Relaxed structures: LiAgCo2O4

In LiAgCo2O4, every Ag atom was replaced by Na, Cu, In or Au. Each began in the structure of LiAgCo2O4, and the atoms and the lattice relaxed within its symmetry.

LiInCo2O4 (C2/m), held on the lattice of LiAgCo2O4, spin-polarized, relaxed in PBEsol (VASP):
{"group": "C2/m", "cell": {"a": 10.725, "b": 2.855, "c": 4.97, "beta": 100.86}, "sites": [["Co", "4i", 0.2482, 0, 0.7798], ["In", "2d", 0, 0.5, 0.5], ["Li", "2a", 0, 0, 0], ["O", "4i", 0.1235, 0.5, 0.8831], ["O", "4i", 0.1339, 0, 0.3837]]}
